Relaxed structures: Mg2Ni

Shear strain was applied to Mg2Ni between [11-20] and [1-100]. The strain is the decrease of the right angle between them, in hundredths of a radian. Only the atoms relaxed in the strained cells.

Mg2Ni (P6222), relaxed in r2SCAN (VASP):
{"group": "P6_222", "cell": {"a": 5.146, "c": 13.061}, "sites": [["Mg", "6f", 0, 0.5, 0.551], ["Mg", "6i", 0.1644, 0.3289, 0], ["Ni", "3b", 0, 0, "1/6"], ["Ni", "3d", 0, 0.5, "1/6"]]}

Mg2Ni (P6222), +0.75% shear strain between [11-20] and [1-100], relaxed in r2SCAN (VASP):
{"group": "P2", "cell": {"a": 5.129, "b": 13.061, "c": 5.146, "beta": 119.68}, "sites": [["Mg", "1b", 0, 0.5508, 0.5], ["Mg", "1b", 0, 0.7822, 0.5], ["Mg", "1c", 0.5, 0.2177, 0], ["Mg", "1c", 0.5, 0.4491, 0], ["Mg", "1d", 0.5, 0.1157, 0.5], ["Mg", "1d", 0.5, 0.8844, 0.5], ["Mg", "2e", 0.1644, 0, 0.8348], ["Mg", "2e", 0.1644, 0.3333, 0.3282], ["Mg", "2e", 0.3289, 0.6666, 0.1652], ["Ni", "1a", 0, 0.1667, 0], ["Ni", "1a", 0, 0.5, 0], ["Ni", "1a", 0, 0.8333, 0], ["Ni", "1b", 0, 0.1667, 0.5], ["Ni", "1c", 0.5, 0.8333, 0], ["Ni", "1d", 0.5, 0.5, 0.5]]}

Mg2Ni (P6222), +0.75% shear strain between [11-20] and [1-100], relaxed in PBEsol (VASP):
{"group": "P2", "cell": {"a": 5.124, "b": 13.073, "c": 5.141, "beta": 119.68}, "sites": [["Mg", "1b", 0, 0.5506, 0.5], ["Mg", "1b", 0, 0.7824, 0.5], ["Mg", "1c", 0.5, 0.2175, 0], ["Mg", "1c", 0.5, 0.4493, 0], ["Mg", "1d", 0.5, 0.1159, 0.5], ["Mg", "1d", 0.5, 0.8842, 0.5], ["Mg", "2e", 0.1643, 0.3333, 0.3279], ["Mg", "2e", 0.1643, 0, 0.835], ["Mg", "2e", 0.3286, 0.6667, 0.165], ["Ni", "1a", 0, 0.1666, 0], ["Ni", "1a", 0, 0.5, 0], ["Ni", "1a", 0, 0.8334, 0], ["Ni", "1b", 0, 0.1667, 0.5], ["Ni", "1c", 0.5, 0.8333, 0], ["Ni", "1d", 0.5, 0.5, 0.5]]}

Mg2Ni (P6222), +1.5% shear strain between [11-20] and [1-100], relaxed in r2SCAN (VASP):
{"group": "P2", "cell": {"a": 5.113, "b": 13.061, "c": 5.146, "beta": 119.35}, "sites": [["Mg", "1b", 0, 0.5506, 0.5], ["Mg", "1b", 0, 0.782, 0.5], ["Mg", "1c", 0.5, 0.2178, 0], ["Mg", "1c", 0.5, 0.4493, 0], ["Mg", "1d", 0.5, 0.1158, 0.5], ["Mg", "1d", 0.5, 0.8846, 0.5], ["Mg", "2e", 0.1644, 0.3333, 0.3275], ["Mg", "2e", 0.1644, 0, 0.8341], ["Mg", "2e", 0.3289, 0.6666, 0.1659], ["Ni", "1a", 0, 0.1666, 0], ["Ni", "1a", 0, 0.5, 0], ["Ni", "1a", 0, 0.8333, 0], ["Ni", "1b", 0, 0.1667, 0.5], ["Ni", "1c", 0.5, 0.8333, 0], ["Ni", "1d", 0.5, 0.5, 0.5]]}

Mg2Ni (P6222), +1.5% shear strain between [11-20] and [1-100], relaxed in PBEsol (VASP):
{"group": "P2", "cell": {"a": 5.107, "b": 13.073, "c": 5.141, "beta": 119.35}, "sites": [["Mg", "1b", 0, 0.5505, 0.5], ["Mg", "1b", 0, 0.7822, 0.5], ["Mg", "1c", 0.5, 0.2175, 0], ["Mg", "1c", 0.5, 0.4494, 0], ["Mg", "1d", 0.5, 0.116, 0.5], ["Mg", "1d", 0.5, 0.8844, 0.5], ["Mg", "2e", 0.1642, 0.3333, 0.3271], ["Mg", "2e", 0.1643, 0, 0.8342], ["Mg", "2e", 0.3286, 0.6667, 0.1657], ["Ni", "1a", 0, 0.1666, 0], ["Ni", "1a", 0, 0.5, 0], ["Ni", "1a", 0, 0.8334, 0], ["Ni", "1b", 0, 0.1667, 0.5], ["Ni", "1c", 0.5, 0.8333, 0], ["Ni", "1d", 0.5, 0.4999, 0.5]]}

Mg2Ni (P6222), +2.25% shear strain between [11-20] and [1-100], relaxed in r2SCAN (VASP):
{"group": "P2", "cell": {"a": 5.096, "b": 13.061, "c": 5.146, "beta": 119.03}, "sites": [["Mg", "1b", 0, 0.5505, 0.5], ["Mg", "1b", 0, 0.7818, 0.5], ["Mg", "1c", 0.5, 0.2178, 0], ["Mg", "1c", 0.5, 0.4494, 0], ["Mg", "1d", 0.5, 0.1159, 0.5], ["Mg", "1d", 0.5, 0.8847, 0.5], ["Mg", "2e", 0.1644, 0.3333, 0.3268], ["Mg", "2e", 0.1644, 0, 0.8334], ["Mg", "2e", 0.329, 0.6666, 0.1666], ["Ni", "1a", 0, 0.1666, 0], ["Ni", "1a", 0, 0.5, 0], ["Ni", "1a", 0, "5/6", 0], ["Ni", "1b", 0, 0.1667, 0.5], ["Ni", "1c", 0.5, 0.8333, 0], ["Ni", "1d", 0.5, 0.4999, 0.5]]}

Mg2Ni (P6222), +2.25% shear strain between [11-20] and [1-100], relaxed in PBEsol (VASP):
{"group": "P2", "cell": {"a": 5.091, "b": 13.073, "c": 5.141, "beta": 119.03}, "sites": [["Mg", "1b", 0, 0.5503, 0.5], ["Mg", "1b", 0, 0.7821, 0.5], ["Mg", "1c", 0.5, 0.2176, 0], ["Mg", "1c", 0.5, 0.4496, 0], ["Mg", "1d", 0.5, 0.116, 0.5], ["Mg", "1d", 0.5, 0.8845, 0.5], ["Mg", "2e", 0.1642, 0.3333, 0.3264], ["Mg", "2e", 0.1643, 0, 0.8335], ["Mg", "2e", 0.3287, 0.6667, 0.1665], ["Ni", "1a", 0, 0.1666, 0], ["Ni", "1a", 0, 0.5001, 0], ["Ni", "1a", 0, 0.8334, 0], ["Ni", "1b", 0, 0.1667, 0.5], ["Ni", "1c", 0.5, 0.8333, 0], ["Ni", "1d", 0.5, 0.4999, 0.5]]}
